Relaxed structures: CuSe2

Films of CuSe2 with (001) faces were cut to different thicknesses. Each has the bulk's composition, and bare surfaces. The in-plane lattice was held at the bulk's, and all atoms relaxed.

CuSe2 (Pa-3), relaxed in LDA (GPAW):
{"group": "Pa-3", "cell": {"a": 5.988}, "sites": [["Cu", "4a", 0, 0, 0], ["Se", "8c", 0.1134, 0.6134, 0.8866]]}

The (001) surface of CuSe2 (Pa-3), 6.0 Å film, relaxed in LDA (GPAW):
12
Lattice="5.9876 0 0 0 5.9876 0 0 0 17.3573" pbc="T T F"
Se 5.204 2.228 6.49
Se 3.778 5.222 6.49
Cu 5.845 0.049 7.432
Cu 3.136 3.043 7.432
Se 2.27 0.716 7.606
Se 0.724 3.71 7.606
Se 5.263 0.716 9.751
Se 3.718 3.71 9.751
Cu 2.852 0.049 9.925
Cu 0.142 3.043 9.925
Se 2.21 2.228 10.867
Se 0.784 5.222 10.867

The (001) surface of CuSe2 (Pa-3), 9.0 Å film, relaxed in LDA (GPAW):
18
Lattice="5.9876 0 0 0 5.9876 0 0 0 20.3536" pbc="T T F"
Se 5.241 2.221 6.456
Se 3.741 5.215 6.456
Cu 5.879 0.008 7.335
Cu 3.103 3.002 7.335
Se 2.296 0.656 7.669
Se 0.698 3.65 7.669
Se 5.265 0.716 9.579
Se 3.716 3.71 9.579
Cu 2.994 0 10.177
Cu 0 2.994 10.177
Se 2.271 2.278 10.775
Se 0.723 5.272 10.775
Se 5.289 2.338 12.685
Se 3.692 5.331 12.685
Cu 2.885 2.986 13.019
Cu 0.109 5.979 13.019
Se 2.247 0.772 13.898
Se 0.747 3.766 13.898

The (001) surface of CuSe2 (Pa-3), 12.0 Å film, relaxed in LDA (GPAW):
24
Lattice="5.9876 0 0 0 5.9876 0 0 0 23.3499" pbc="T T F"
Se 5.242 2.187 6.516
Se 3.739 5.18 6.516
Cu 3.09 2.96 7.361
Cu 5.892 5.954 7.361
Se 2.293 0.627 7.717
Se 0.701 3.621 7.717
Se 5.295 0.759 9.568
Se 3.686 3.753 9.568
Cu 2.965 0.076 10.142
Cu 0.029 3.07 10.142
Se 2.318 2.373 10.886
Se 0.676 5.367 10.886
Se 5.311 2.373 12.464
Se 3.67 5.367 12.464
Cu 5.958 0.076 13.208
Cu 3.023 3.07 13.208
Se 2.301 0.759 13.782
Se 0.693 3.753 13.782
Se 5.287 0.627 15.633
Se 3.695 3.621 15.633
Cu 0.096 2.96 15.988
Cu 2.898 5.954 15.988
Se 2.248 2.187 16.834
Se 0.745 5.18 16.834
